Relaxed structures: Co2AgCu

Films of Co2AgCu with (010) faces were cut to different thicknesses. Each has the bulk's composition, and bare surfaces. Indices refer to the conventional cell of the ordered crystal (Cm). The in-plane lattice was held at the bulk's, and all atoms relaxed.

The (010) surface of Co2AgCu (Cm), 3.9 Å film, spin-polarized, relaxed in PBEsol:
12
Lattice="4.6187 0.0012 0 -1.4526 8.2672 0 0 0 15.5807" pbc="T T F"
Ag 2.393 6.197 6.366
Cu -0.588 4.181 6.577
Co 0.882 2.052 6.713
Co 0.627 8.239 6.713
Ag 3.173 2.112 7.79
Co 1.54 4.145 7.79
Co 0.128 6.186 7.79
Cu 3.044 8.231 7.79
Co 0.882 2.052 8.867
Co 0.627 8.239 8.868
Cu -0.588 4.181 9.004
Ag 2.393 6.197 9.215

The (010) surface of Co2AgCu (Cm), 5.2 Å film, spin-polarized, relaxed in PBEsol:
16
Lattice="4.6187 0.0012 0 -1.4526 8.2672 0 0 0 16.8711" pbc="T T F"
Ag 2.403 6.21 6.334
Cu -0.651 4.192 6.605
Co 0.857 2.09 6.821
Co 0.707 8.186 6.884
Ag 3.153 2.097 7.711
Co 1.497 4.152 7.736
Cu 3.121 8.257 7.75
Co 0.128 6.157 7.772
Co 2.223 0.019 9.135
Co 0.854 2.023 9.099
Cu 3.847 4.124 9.121
Ag 2.426 6.231 9.161
Co 1.433 4.053 9.987
Co 0.13 6.223 10.05
Cu 0.075 0.058 10.267
Ag 3.129 2.076 10.537

The (010) surface of Co2AgCu (Cm), 6.5 Å film, spin-polarized, relaxed in PBEsol:
20
Lattice="4.6187 0.0012 0 -1.4526 8.2672 0 0 0 18.1615" pbc="T T F"
Ag 2.357 6.156 6.332
Cu -0.581 4.218 6.608
Co 0.877 2.076 6.772
Co 0.695 8.194 6.81
Ag 3.17 2.103 7.677
Cu 3.108 8.265 7.746
Co 0.113 6.196 7.83
Co 1.495 4.112 7.858
Co 0.887 2.067 9.081
Cu -0.694 4.158 9.081
Ag 2.4 6.223 9.081
Co 0.661 8.263 9.081
Co 1.495 4.112 10.303
Co 0.113 6.196 10.331
Cu 3.108 8.265 10.416
Ag 3.17 2.103 10.485
Co 0.877 2.076 11.39
Co 0.695 8.194 11.352
Cu -0.581 4.218 11.553
Ag 2.357 6.156 11.83

The (010) surface of Co2AgCu (Cm), 7.7 Å film, spin-polarized, relaxed in PBEsol:
24
Lattice="4.6187 0.0012 0 -1.4526 8.2672 0 0 0 19.4518" pbc="T T F"
Ag 2.378 6.185 6.339
Cu -0.604 4.221 6.613
Co 0.866 2.071 6.792
Co 0.7 8.19 6.875
Ag 3.163 2.106 7.654
Cu 4.568 0.006 7.792
Co 1.492 4.114 7.825
Co 0.124 6.181 7.817
Co 0.876 2.086 9.09
Cu -0.704 4.163 9.09
Ag 2.415 6.201 9.075
Co 0.688 8.22 9.141
Co 1.414 4.086 10.311
Cu 0.022 0.029 10.361
Ag 3.141 2.068 10.376
Co 0.15 6.219 10.361
Co 0.85 2.047 11.634
Co 0.766 8.247 11.627
Cu 3.841 4.14 11.66
Ag 2.436 6.24 11.798
Co 1.426 4.056 12.577
Co 0.14 6.205 12.66
Cu 0.122 0.088 12.839
Ag 3.104 2.051 13.113
